Relaxed structures: HfZrTi2O8

In HfZrTi2O8, every Hf atom was replaced by Ge or Ta. Each began in the structure of HfZrTi2O8, and the atoms and the lattice relaxed within its symmetry.

GeZrTi2O8 (Cmm2), relaxed in PBEsol (VASP):
{"group": "Cmm2", "cell": {"a": 6.492, "b": 6.571, "c": 6.035}, "sites": [["Ge", "2a", 0, 0, 0.745], ["O", "4d", 0.1995, 0.5, 0.2661], ["O", "4d", 0.2051, 0.5, 0.7357], ["O", "4e", 0, 0.1833, 0.9912], ["O", "4e", 0, 0.1934, 0.5038], ["Ti", "2a", 0, 0, 0.2584], ["Ti", "2b", 0, 0.5, 0.5029], ["Zr", "2b", 0, 0.5, 0.0001]]}

GeZrTi2O8 (Cmm2), held on the lattice of HfZrTi2O8, relaxed in PBEsol (VASP):
{"group": "Cmm2", "cell": {"a": 6.658, "b": 6.672, "c": 6.174}, "sites": [["Ge", "2a", 0, 0, 0.7482], ["O", "4d", 0.1974, 0.5, 0.2651], ["O", "4d", 0.2013, 0.5, 0.7343], ["O", "4e", 0, 0.1827, 0.99], ["O", "4e", 0, 0.1899, 0.5032], ["Ti", "2a", 0, 0, 0.2629], ["Ti", "2b", 0, 0.5, 0.5033], ["Zr", "2b", 0, 0.5, 0.0005]]}
